Relaxed structures: Y2ZrO5

In Y2ZrO5, one O atom in 20 (site 3 of 3) was replaced by N or Cl. All runs used one cell of 32 atoms, in which the atoms and the lattice relaxed.

Y2ZrO5 (C2/c), relaxed in HSE06:
{"group": "C2/c", "cell": {"a": 11.718, "b": 5.51, "c": 7.655, "beta": 113.39}, "sites": [["O", "4e", 0, 0.1823, 0.25], ["O", "8f", 0.074, 0.3273, 0.9554], ["O", "8f", 0.175, 0.1515, 0.6479], ["Y", "8f", 0.1385, 0.4968, 0.2478], ["Zr", "4a", 0, 0, 0]]}

N substituting for O (site 3 of 3) in Y2ZrO5 (C2/c), 1 in 20, spin-polarized, relaxed in HSE06:
32
Lattice="5.8562 -2.7731 -0.0547 2.7956 2.7731 7.0111 -3.0608 -5.5467 7.0662" pbc="T T T"
O 5.091 -3.793 1.712
O 2.726 -1.959 2.449
O 5.326 -0.975 3.147
Zr 4.334 -2.785 3.473
O 3.315 -4.582 3.805
O 0.072 -0.849 4.568
O 3.58 -1.743 5.22
Y 5.182 0.007 5.182
Y 1.934 -5.551 5.291
Y -0.657 -2.783 5.271
Y 1.928 0.002 5.29
O 7.046 -0.831 5.914
O 1.199 -3.621 6.044
O 3.821 -4.589 6.665
O 3.8 0.966 6.685
Zr 2.858 -2.752 6.974
Zr 8.64 -0.009 6.965
O 1.786 -6.518 7.333
O 1.825 -0.944 7.329
O 4.42 -1.929 8.039
O -1.466 -4.733 8.103
Y 3.652 -5.567 8.707
Y 3.649 -0.003 8.741
Y 0.4 -5.568 8.844
N 2.03 -3.764 8.777
Y 6.277 -2.775 8.765
O 5.502 -4.703 9.454
O 2.244 -0.942 10.236
Zr 1.206 -2.75 10.579
O 0.245 -4.588 10.889
O 2.866 -3.603 11.519
O 0.482 -1.741 12.336

N substituting for O (site 3 of 3) in Y2ZrO5 (C2/c), 1 in 20, spin-polarized, relaxed in PBEsol:
32
Lattice="5.8625 -2.7597 -0.0564 2.7961 2.7598 6.9542 -3.0668 -5.5201 7.011" pbc="T T T"
O 5.096 -3.773 1.697
O 2.728 -1.93 2.432
O 5.333 -0.966 3.123
Zr 4.337 -2.767 3.45
O 3.315 -4.564 3.773
O 0.074 -0.866 4.53
Y 1.941 -5.534 5.233
Y -0.666 -2.783 5.247
O 3.581 -1.734 5.182
Y 1.932 -0.013 5.231
Y 5.183 -0.003 5.153
O 7.044 -0.847 5.868
O 1.181 -3.63 6.03
O 3.814 -4.573 6.61
O 3.807 0.958 6.631
Zr 2.851 -2.742 6.943
Zr 8.646 -0.007 6.901
O 1.778 -6.485 7.266
O 1.826 -0.931 7.272
O -1.475 -4.693 8.037
O 4.419 -1.903 7.984
Y 3.648 -5.521 8.657
N 2.029 -3.757 8.706
Y 6.285 -2.743 8.677
Y 3.649 0.017 8.687
Y 0.399 -5.52 8.75
O 5.511 -4.666 9.362
O 2.247 -0.929 10.156
Zr 1.21 -2.74 10.47
O 0.245 -4.569 10.801
O 2.883 -3.611 11.393
O 0.478 -1.733 12.232

N substituting for O (site 3 of 3) in Y2ZrO5 (C2/c), 1 in 20, spin-polarized, relaxed in r2SCAN:
32
Lattice="5.8864 -2.7767 -0.0598 2.8039 2.7769 7.0011 -3.0823 -5.5527 7.0605" pbc="T T T"
O 5.115 -3.793 1.706
O 2.737 -1.945 2.449
O 5.355 -0.976 3.146
Zr 4.353 -2.787 3.468
O 3.323 -4.587 3.792
O 0.07 -0.867 4.559
O 3.593 -1.748 5.213
Y 5.203 -0.001 5.191
Y 1.941 -5.566 5.264
Y -0.667 -2.798 5.286
Y 1.934 -0.008 5.263
O 7.074 -0.848 5.906
O 1.194 -3.645 6.054
O 3.837 -4.594 6.66
O 3.82 0.968 6.68
Zr 8.679 -0.008 6.947
Zr 2.865 -2.755 6.972
O 1.782 -6.526 7.314
O 1.825 -0.943 7.314
O 4.436 -1.914 8.026
O -1.481 -4.723 8.091
Y 3.663 -5.561 8.715
Y 6.303 -2.766 8.731
Y 3.66 0.01 8.748
Y 0.395 -5.562 8.811
N 2.034 -3.768 8.765
O 5.524 -4.693 9.437
O 2.253 -0.941 10.23
Zr 1.206 -2.754 10.556
O 0.234 -4.592 10.87
O 2.878 -3.626 11.486
O 0.473 -1.745 12.32

Cl substituting for O (site 3 of 3) in Y2ZrO5 (C2/c), 1 in 20, spin-polarized, relaxed in HSE06:
32
Lattice="5.8056 -2.847 -0.1087 2.7063 2.8489 7.0725 -3.1066 -5.7074 7.187" pbc="T T T"
Zr 5.671 -2.89 0.133
O 5.033 -4.2 1.687
O 2.664 -2.16 2.386
O 5.254 -0.892 3.106
Zr 4.379 -2.909 3.265
O 3.298 -4.748 3.819
O 0.066 -0.778 4.601
O 3.516 -1.666 5.108
Y 5.073 0.069 5.148
Y -0.662 -2.731 5.251
Y 1.856 -5.67 5.392
Y 1.861 0.143 5.423
O 1.235 -3.626 5.881
O 6.916 -0.755 5.944
O 3.777 -4.686 6.718
Zr 2.935 -2.753 6.658
O 3.657 0.968 6.744
O 1.777 -1.074 7.34
O 1.71 -6.593 7.459
O 4.381 -2.053 7.96
O -1.537 -4.966 8.299
Y 3.6 -5.855 8.726
Y 3.523 -0.192 8.72
Cl 1.873 -3.746 8.842
Y 6.126 -2.996 8.899
Y 0.25 -5.92 9.041
O 5.257 -4.837 9.704
O 2.073 -1.071 10.381
O 0.109 -4.677 11.037
Zr 0.93 -2.731 11.072
O 2.629 -3.614 11.841
O 0.358 -1.672 12.639

Cl substituting for O (site 3 of 3) in Y2ZrO5 (C2/c), 1 in 20, spin-polarized, relaxed in PBEsol:
32
Lattice="5.8047 -2.8291 -0.1041 2.71 2.8294 7.0374 -3.101 -5.6711 7.1486" pbc="T T T"
Zr 5.699 -2.871 0.094
O 5.027 -4.128 1.681
O 2.65 -2.139 2.391
O 5.25 -0.9 3.086
Zr 4.35 -2.893 3.296
O 3.293 -4.724 3.818
O 0.061 -0.786 4.593
O 3.51 -1.649 5.071
Y 5.077 0.054 5.127
Y -0.661 -2.733 5.247
Y 1.859 -5.65 5.357
Y 1.868 0.123 5.379
O 1.235 -3.619 5.864
O 6.933 -0.755 5.888
Zr 2.941 -2.746 6.632
O 3.779 -4.67 6.703
O 3.668 0.954 6.7
O 1.776 -1.06 7.309
O 1.724 -6.559 7.426
O 4.39 -2.023 7.919
O -1.514 -4.923 8.235
Y 3.605 -5.816 8.698
Y 3.515 -0.176 8.685
Cl 1.885 -3.715 8.802
Y 6.135 -2.958 8.851
Y 0.264 -5.881 8.982
O 5.256 -4.786 9.668
O 2.08 -1.055 10.326
O 0.119 -4.663 10.962
Zr 0.933 -2.722 11.01
O 2.637 -3.601 11.776
O 0.376 -1.655 12.588

Cl substituting for O (site 3 of 3) in Y2ZrO5 (C2/c), 1 in 20, spin-polarized, relaxed in r2SCAN:
32
Lattice="5.8288 -2.8502 -0.1093 2.7161 2.8517 7.0681 -3.1224 -5.7194 7.1869" pbc="T T T"
Zr 5.701 -2.89 0.127
O 5.053 -4.208 1.686
O 2.668 -2.157 2.389
O 5.276 -0.893 3.108
Zr 4.39 -2.915 3.268
O 3.307 -4.756 3.816
O 0.065 -0.787 4.602
O 3.523 -1.668 5.096
Y 5.092 0.061 5.16
Y -0.664 -2.745 5.264
Y 1.861 -5.693 5.37
Y 1.867 0.136 5.409
O 1.24 -3.645 5.873
O 6.948 -0.759 5.934
O 3.798 -4.696 6.727
Zr 2.946 -2.764 6.651
O 3.675 0.968 6.744
O 1.775 -1.079 7.334
O 1.713 -6.603 7.452
O 4.404 -2.045 7.945
O -1.542 -4.965 8.297
Y 3.611 -5.858 8.738
Y 3.532 -0.193 8.731
Cl 1.871 -3.746 8.836
Y 6.148 -3.002 8.879
Y 0.247 -5.929 9.029
O 5.261 -4.826 9.723
O 2.081 -1.078 10.378
O 0.101 -4.69 11.026
Zr 0.929 -2.743 11.072
O 2.634 -3.632 11.838
O 0.365 -1.677 12.647
